Ti2Si3 (P-4c2)

Ti2Si3 was modelled from Co2Si3 (P-4c2) by replacing Co by Pt, then replacing Pt by Ti.

Structure relaxed by r2SCAN in the program VASP. Relaxed separately: PBEsol (VASP) and the machine-learned potential PET-OMat-S.

Computing times, on virtual CPUs of a shared Intel Xeon server
Method | k-points | One run
r2SCAN (VASP) | 5×5×4 | not given
r2SCAN (GPAW) | 5×5×4 | 18 min on 8 CPUs
PBEsol (VASP) | 5×5×4 | not given
SCAN+rVV10 (VASP) | 5×5×4 | not given
PET-OMat-S | n/a | under 1 s on 1 CPU
One run is the wall time to compute the 20-atom cell from scratch, at fixed geometry with those k-points, plus any analysis of its bands, orbitals and charges, which differs between methods.

A machine-learned potential finds that this structure, once disturbed, distorts and gains at least 124 meV per atom. The density of states is a broadened average over interpolated bands, and can be 20% or more from the value at the Fermi level itself.

{"space_group": "P-4c2 (No. 116)", "abc_angstrom": [5.882, 5.882, 9.665], "angles": [90, 90, 90], "sites": [["Si", "4e", 0.3212, 0.3212, 0.25], ["Si", "8j", 0.6463, 0.1627, 0.132], ["Ti", "2a", 0, 0, 0.25], ["Ti", "2d", 0.5, 0.5, 0], ["Ti", "4i", 0, 0.5, 0.116]]}

At 0 K, PET-OMat-S finds it unstable, with imaginary vibration in a supercell of 80 atoms (down to 52i cm⁻¹).

Property | r2SCAN | PBEsol | PET-OMat-S
Formation energy (eV/atom) | −0.194 | −0.270 | −0.233
Volume per atom (Å³) | 16.72 | 16.35 | 16.75
Bulk modulus (GPa) | n/a | n/a | 110
Density of states within 0.4 eV of E_F (states/eV per atom) | 0.68 | 0.78 | n/a

It has no band gap in r2SCAN, and the states at the Fermi level are mainly Ti d.